Crystal record: InGaF6 (R-3)

This crystal was built from GaF3 (R-3c) by replacing 50% of the Ga by In in an ordered pattern.

Structure relaxed by PBEsol in the program Quantum ESPRESSO. Also run on that structure: the hybrid HSE06@PBE (GPAW). Relaxed separately: the machine-learned potential PET-OMAD-S.

Computing times, on virtual CPUs of a shared Intel Xeon server
Method | k-points | One run
PBEsol (Quantum ESPRESSO) | 6×6×6 | not given
SCAN (GPAW) | 6×6×6 | 3.2 min on 2 CPUs
HSE06@PBE (GPAW) | 3×3×3 | 79 s on 2 CPUs
PET-OMAD-S | n/a | under 1 s on 1 CPU
One run is the wall time to compute the 8-atom cell from scratch, at fixed geometry with those k-points, plus any analysis of its bands, orbitals and charges, which differs between methods.

The thermal expansion is from quasi-harmonic theory to first order, for the perfect crystal. Against 85 measured crystals, PBEsol's mean coefficient was typically 8% off in insulators and 12% in metals, mostly too low, and one time in ten a quarter off or more. The phonons were computed in supercells, with k-meshes of their own. The learned potential's expansion is only a rough guide: typically 10% off PBEsol's, and at times a third or more.

data_InGaF6
_symmetry_space_group_name_H-M 'R-3'
_symmetry_Int_Tables_number 148
_cell_length_a 5.166
_cell_length_b 5.166
_cell_length_c 13.776
_cell_angle_alpha 90
_cell_angle_beta 90
_cell_angle_gamma 120
loop_
_atom_site_label
_atom_site_fract_x
_atom_site_fract_y
_atom_site_fract_z
F1 0.0345 0.3158 0.0797
In1 0 0 0.5
Ga1 0 0 0

Method | Band gap (eV) | Formation energy (eV/atom) | Volume per atom (Å³) | Mean linear thermal expansion coefficient at 300 K (10⁻⁶/K)
PBEsol | 4.51 | −2.585 | 13.27 | 23.0
HSE06@PBE | 6.83 | n/a | n/a | n/a
PET-OMAD-S | n/a | n/a | 13.38 | 25.2

In PBEsol the gap is nearly direct; the valence edge is mainly F p; the conduction edge is mainly In s and Ga s. LDA in the program GPAW disagrees on the volume per atom, giving 11.86 Å³. Local-orbital LDA in the program CP2K disagrees on the volume per atom, giving 12.05 Å³.

At 0 K, PBEsol finds no imaginary vibration at the zone centre. Its PBEsol energy of mixing from GaF3 and InF3 in the R-3c structure is −5 meV/atom.